Relaxed structures: RuO2

In RuO2, one O atom in 16 was replaced by C, As or Br. All runs used one cell of 24 atoms, in which the atoms and the lattice relaxed.

RuO2 (Pa-3), relaxed in HSE03:
{"group": "Pa-3", "cell": {"a": 4.806}, "sites": [["O", "8c", 0.1481, 0.6481, 0.8519], ["Ru", "4a", 0, 0, 0]]}

C substituting for O in RuO2 (Pa-3), 1 in 16, relaxed in r2SCAN:
24
Lattice="4.8673 -0.0299 4.8659 0.0221 4.8702 4.8139 0.0478 -4.9041 4.8478" pbc="T T T"
O 0.705 -0.763 1.684
Ru 2.415 -0.011 2.438
O 0.732 -1.691 4.099
O 0.773 3.174 4.078
O 1.714 0.72 4.165
Ru 2.435 2.424 4.843
Ru 2.376 -2.43 4.896
O 3.156 -0.744 5.567
O 0.772 -0.683 6.5
O 1.75 1.712 6.555
C 1.78 -3.345 6.664
Ru 0.15 -2.439 7.145
Ru 2.476 0.004 7.27
O 3.172 -1.762 7.957
O 4.181 0.666 7.965
O 3.26 2.998 8.053
O 1.733 0.709 8.955
Ru 4.875 -0.005 9.678
Ru 4.874 4.823 9.664
O 4.176 -3.226 10.381
O 3.212 -0.785 10.392
O 4.178 1.684 10.417
Ru 4.906 2.383 12.089
O 4.195 0.662 12.822

C substituting for O in RuO2 (Pa-3), 1 in 16, relaxed in PBEsol:
24
Lattice="4.8457 -0.0324 4.8416 0.0194 4.8459 4.7899 0.0504 -4.8796 4.8236" pbc="T T T"
O 0.705 -0.758 1.68
Ru 2.411 -0.024 2.433
O 0.724 -1.686 4.083
O 1.71 0.713 4.139
O 0.765 3.156 4.055
Ru 2.421 2.411 4.816
Ru 2.36 -2.425 4.887
O 3.141 -0.742 5.543
O 0.764 -0.675 6.468
O 1.742 1.702 6.523
C 1.795 -3.323 6.611
Ru 0.146 -2.427 7.108
Ru 2.461 0.002 7.233
O 3.156 -1.755 7.916
O 4.167 0.665 7.917
O 3.244 2.984 8.012
O 1.726 0.702 8.913
Ru 4.853 -0.006 9.628
Ru 4.851 4.798 9.62
O 4.158 -3.21 10.329
O 3.196 -0.782 10.338
O 4.158 1.675 10.365
Ru 4.882 2.369 12.032
O 4.178 0.655 12.76

As substituting for O in RuO2 (Pa-3), 1 in 16, relaxed in r2SCAN:
{"group": "R3", "cell": {"a": 7.107, "c": 16.483}, "sites": [["As", "3a", 0, 0, 0.2008], ["O", "3a", 0, 0, 0.3131], ["O", "3a", 0, 0, 0.6765], ["O", "3a", 0, 0, 0.8179], ["O", "9b", 0.0277, 0.7707, 0.943], ["O", "9b", 0.0359, 0.7669, 0.4399], ["O", "9b", 0.0975, 0.3938, 0.7252], ["O", "9b", 0.1024, 0.4133, 0.2243], ["Ru", "3a", 0, 0, 0.0023], ["Ru", "3a", 0, 0, 0.4975], ["Ru", "9b", 0.0235, 0.5116, 0.499], ["Ru", "9b", 0.174, 0.3481, 0.3327]]}

As substituting for O in RuO2 (Pa-3), 1 in 16, relaxed in PBEsol:
{"group": "R3", "cell": {"a": 7.074, "c": 16.383}, "sites": [["As", "3a", 0, 0, 0.2], ["O", "3a", 0, 0, 0.3149], ["O", "3a", 0, 0, 0.6758], ["O", "3a", 0, 0, 0.8168], ["O", "9b", 0.0277, 0.7701, 0.9434], ["O", "9b", 0.0353, 0.7665, 0.4402], ["O", "9b", 0.0963, 0.3936, 0.725], ["O", "9b", 0.1012, 0.4124, 0.224], ["Ru", "3a", 0, 0, 0.003], ["Ru", "3a", 0, 0, 0.4973], ["Ru", "9b", 0.0242, 0.5113, 0.4991], ["Ru", "9b", 0.1729, 0.8263, 0.3325]]}

As substituting for O in RuO2 (Pa-3), 1 in 16, relaxed in HSE06:
{"group": "R3", "cell": {"a": 7.077, "c": 16.332}, "sites": [["As", "3a", 0, 0, 0.2013], ["O", "3a", 0, 0, 0.3131], ["O", "3a", 0, 0, 0.6774], ["O", "3a", 0, 0, 0.8161], ["O", "9b", 0.0275, 0.7723, 0.9422], ["O", "9b", 0.0364, 0.7671, 0.4395], ["O", "9b", 0.0993, 0.3947, 0.726], ["O", "9b", 0.1031, 0.4135, 0.2246], ["Ru", "3a", 0, 0, 0.0019], ["Ru", "3a", 0, 0, 0.4979], ["Ru", "9b", 0.0245, 0.5142, 0.4989], ["Ru", "9b", 0.1731, 0.3487, 0.3328]]}

As substituting for O in RuO2 (Pa-3), 1 in 16, relaxed in HSE03:
{"group": "R3", "cell": {"a": 7.077, "c": 16.36}, "sites": [["As", "3a", 0, 0, 0.2018], ["O", "3a", 0, 0, 0.3132], ["O", "3a", 0, 0, 0.6772], ["O", "3a", 0, 0, 0.8166], ["O", "9b", 0.0274, 0.7719, 0.9423], ["O", "9b", 0.0365, 0.7672, 0.4396], ["O", "9b", 0.0993, 0.3946, 0.7258], ["O", "9b", 0.103, 0.4133, 0.2246], ["Ru", "3a", 0, 0, 0.0019], ["Ru", "3a", 0, 0, 0.4978], ["Ru", "9b", 0.0243, 0.514, 0.4988], ["Ru", "9b", 0.1733, 0.3486, 0.3328]]}

Br substituting for O in RuO2 (Pa-3), 1 in 16, relaxed in r2SCAN:
{"group": "R3", "cell": {"a": 7.091, "c": 16.596}, "sites": [["Br", "3a", 0, 0, 0.1821], ["O", "3a", 0, 0, 0.3281], ["O", "3a", 0, 0, 0.6742], ["O", "3a", 0, 0, 0.8196], ["O", "9b", 0.03, 0.7713, 0.9426], ["O", "9b", 0.0389, 0.7681, 0.4415], ["O", "9b", 0.0939, 0.3901, 0.7234], ["O", "9b", 0.1011, 0.4092, 0.2253], ["Ru", "3a", 0, 0, 0.0008], ["Ru", "3a", 0, 0, 0.4996], ["Ru", "9b", 0.0279, 0.5147, 0.4992], ["Ru", "9b", 0.1691, 0.8298, 0.3333]]}

Br substituting for O in RuO2 (Pa-3), 1 in 16, relaxed in PBEsol:
{"group": "R3", "cell": {"a": 7.057, "c": 16.499}, "sites": [["Br", "3a", 0, 0, 0.1824], ["O", "3a", 0, 0, 0.3278], ["O", "3a", 0, 0, 0.6739], ["O", "3a", 0, 0, 0.8192], ["O", "9b", 0.0298, 0.7706, 0.9431], ["O", "9b", 0.0382, 0.7682, 0.4415], ["O", "9b", 0.094, 0.3906, 0.7235], ["O", "9b", 0.1002, 0.4086, 0.2249], ["Ru", "3a", 0, 0, 0.0014], ["Ru", "3a", 0, 0, 0.4992], ["Ru", "9b", 0.0276, 0.5145, 0.4993], ["Ru", "9b", 0.1687, 0.8297, 0.3331]]}

Br substituting for O in RuO2 (Pa-3), 1 in 16, relaxed in HSE06:
{"group": "R3", "cell": {"a": 7.042, "c": 16.471}, "sites": [["Br", "3a", 0, 0, 0.184], ["O", "3a", 0, 0, 0.3247], ["O", "3a", 0, 0, 0.6757], ["O", "3a", 0, 0, 0.8187], ["O", "9b", 0.028, 0.7713, 0.9422], ["O", "9b", 0.0389, 0.7693, 0.4409], ["O", "9b", 0.095, 0.3917, 0.7239], ["O", "9b", 0.1018, 0.4099, 0.2259], ["Ru", "3a", 0, 0, 0.0007], ["Ru", "3a", 0, 0, 0.4997], ["Ru", "9b", 0.0269, 0.5152, 0.4993], ["Ru", "9b", 0.17, 0.3405, 0.3334]]}

Br substituting for O in RuO2 (Pa-3), 1 in 16, relaxed in HSE03:
{"group": "R3", "cell": {"a": 7.047, "c": 16.483}, "sites": [["Br", "3a", 0, 0, 0.1837], ["O", "3a", 0, 0, 0.325], ["O", "3a", 0, 0, 0.6755], ["O", "3a", 0, 0, 0.8189], ["O", "9b", 0.0283, 0.7712, 0.9423], ["O", "9b", 0.039, 0.7693, 0.441], ["O", "9b", 0.0949, 0.3915, 0.7238], ["O", "9b", 0.1018, 0.4097, 0.2258], ["Ru", "3a", 0, 0, 0.0008], ["Ru", "3a", 0, 0, 0.4997], ["Ru", "9b", 0.027, 0.5153, 0.4992], ["Ru", "9b", 0.17, 0.3403, 0.3334]]}
